Relaxed structures: PtPd2In

In PtPd2In, every In atom was replaced by Mg or Cd. Each began in the structure of PtPd2In, and the atoms and the lattice relaxed within its symmetry.

PtPd2In (P4/mmm), relaxed in vdW-DF3-opt2 (Quantum ESPRESSO):
{"group": "P4/mmm", "cell": {"a": 4.038, "c": 3.944}, "sites": [["In", "1c", 0.5, 0.5, 0], ["Pd", "2e", 0, 0.5, 0.5], ["Pt", "1a", 0, 0, 0]]}

PtPd2In (P4/mmm), relaxed in WC (SIESTA):
{"group": "P4/mmm", "cell": {"a": 4.026, "c": 3.938}, "sites": [["In", "1c", 0.5, 0.5, 0], ["Pd", "2e", 0, 0.5, 0.5], ["Pt", "1a", 0, 0, 0]]}

PtPd2Mg (P4/mmm), relaxed in vdW-DF3-opt2 (Quantum ESPRESSO):
{"group": "P4/mmm", "cell": {"a": 3.954, "c": 3.896}, "sites": [["Mg", "1c", 0.5, 0.5, 0], ["Pd", "2e", 0, 0.5, 0.5], ["Pt", "1a", 0, 0, 0]]}

PtPd2Mg (P4/mmm), relaxed in LDA (Quantum ESPRESSO):
{"group": "P4/mmm", "cell": {"a": 3.888, "c": 3.839}, "sites": [["Mg", "1c", 0.5, 0.5, 0], ["Pd", "2e", 0, 0.5, 0.5], ["Pt", "1a", 0, 0, 0]]}

PtPd2Mg (P4/mmm), relaxed in WC (SIESTA):
{"group": "P4/mmm", "cell": {"a": 3.944, "c": 3.865}, "sites": [["Mg", "1c", 0.5, 0.5, 0], ["Pd", "2e", 0, 0.5, 0.5], ["Pt", "1a", 0, 0, 0]]}

PtPd2Cd (P4/mmm), relaxed in r2SCAN (VASP):
{"group": "P4/mmm", "cell": {"a": 4.074, "c": 3.858}, "sites": [["Cd", "1c", 0.5, 0.5, 0], ["Pd", "2e", 0, 0.5, 0.5], ["Pt", "1a", 0, 0, 0]]}

PtPd2Cd (P4/mmm), held on the lattice of PtPd2In, relaxed in r2SCAN (VASP):
{"group": "P4/mmm", "cell": {"a": 4.04, "c": 3.948}, "sites": [["Cd", "1c", 0.5, 0.5, 0], ["Pd", "2e", 0, 0.5, 0.5], ["Pt", "1a", 0, 0, 0]]}
